Computed properties of Ir3VO8 (Cmmm)

This crystal was derived from Nb3VO8 (Cmmm; itself made from NbO2 by substitution) by replacing Nb by Ir.

PBE: plane-wave DFT (VASP), gave the structure
PET-OMat-S: machine-learned potential, relaxed for itself

Computing times, on virtual CPUs of a shared server
Method | k-points | One run
PBE (VASP) | 7×7×5 | 3.2 min on 4 CPUs
revTPSS (VASP) | 7×7×5 | 6 min on 8 CPUs
PET-OMat-S | n/a | under 1 s on 1 CPU
One run is the wall time to compute the 12-atom cell from scratch, at fixed geometry with those k-points, plus any analysis of its bands, orbitals and charges, which differs between methods.

The density of states is a broadened average over interpolated bands, and can be 20% or more from the value at the Fermi level itself. PBE often misses the gap of magnetic compounds like this one. The spins were started parallel, and another order may lie lower.

{"space_group": "Cmmm (No. 65)", "abc_angstrom": [6.422, 6.427, 6.251], "angles": [90, 90, 90], "sites": [["O", "4g", 0.3061, 0, 0], ["O", "8n", 0, 0.1906, 0.2601], ["O", "4h", 0.303, 0, 0.5], ["V", "2d", 0, 0, 0.5], ["Ir", "4l", 0, 0.5, 0.2518], ["Ir", "2a", 0, 0, 0]]}

At 0 K, PET-OMat-S finds no imaginary vibration in a supercell of 48 atoms.

Property | PBE | PET-OMat-S
Formation energy (eV/atom) | −1.185 | n/a
Spin moment per atom (μB) | 0.05 | n/a
Volume per atom (Å³) | 10.75 | 10.85
Bulk modulus (GPa) | n/a | 234
Density of states within 0.4 eV of E_F (states/eV per atom) | 0.47 | n/a

It has no band gap in PBE, and the states at the Fermi level are mainly Ir d, O p and V d.